Relaxed structures: BaSrSi4

Biaxial strain was applied to BaSrSi4 in the (001) plane. Positive strain is tensile. The atoms and the rest of the lattice relaxed, so that the only stress is the imposed one.

BaSrSi4 (I-4m2), -1.5% biaxial strain in the (001) plane, relaxed in PBEsol (GPAW):
{"group": "I-4m2", "cell": {"a": 4.43, "c": 13.997}, "sites": [["Ba", "2d", 0, 0.5, 0.75], ["Si", "4e", 0, 0, 0.0825], ["Si", "4f", 0, 0.5, 0.1652], ["Sr", "2b", 0, 0, 0.5]]}

BaSrSi4 (I-4m2), -0.75% biaxial strain in the (001) plane, relaxed in PBEsol (GPAW):
{"group": "I-4m2", "cell": {"a": 4.463, "c": 13.958}, "sites": [["Ba", "2d", 0, 0.5, 0.75], ["Si", "4e", 0, 0, 0.0827], ["Si", "4f", 0, 0.5, 0.165], ["Sr", "2b", 0, 0, 0.5]]}

BaSrSi4 (I-4m2), +0.75% biaxial strain in the (001) plane, relaxed in PBEsol (GPAW):
{"group": "I-4m2", "cell": {"a": 4.531, "c": 13.884}, "sites": [["Ba", "2d", 0, 0.5, 0.75], ["Si", "4e", 0, 0, 0.0832], ["Si", "4f", 0, 0.5, 0.1647], ["Sr", "2b", 0, 0, 0.5]]}

BaSrSi4 (I-4m2), +1.5% biaxial strain in the (001) plane, relaxed in PBEsol (GPAW):
{"group": "I-4m2", "cell": {"a": 4.565, "c": 13.848}, "sites": [["Ba", "2d", 0, 0.5, 0.75], ["Si", "4e", 0, 0, 0.0835], ["Si", "4f", 0, 0.5, 0.1645], ["Sr", "2b", 0, 0, 0.5]]}

BaSrSi4 (I-4m2), +1.5% biaxial strain in the (001) plane, other dimensions held, relaxed in PBEsol (GPAW):
{"group": "I-4m2", "cell": {"a": 4.565, "c": 13.92}, "sites": [["Ba", "2d", 0, 0.5, 0.75], ["Si", "4e", 0, 0, 0.0832], ["Si", "4f", 0, 0.5, 0.1647], ["Sr", "2b", 0, 0, 0.5]]}
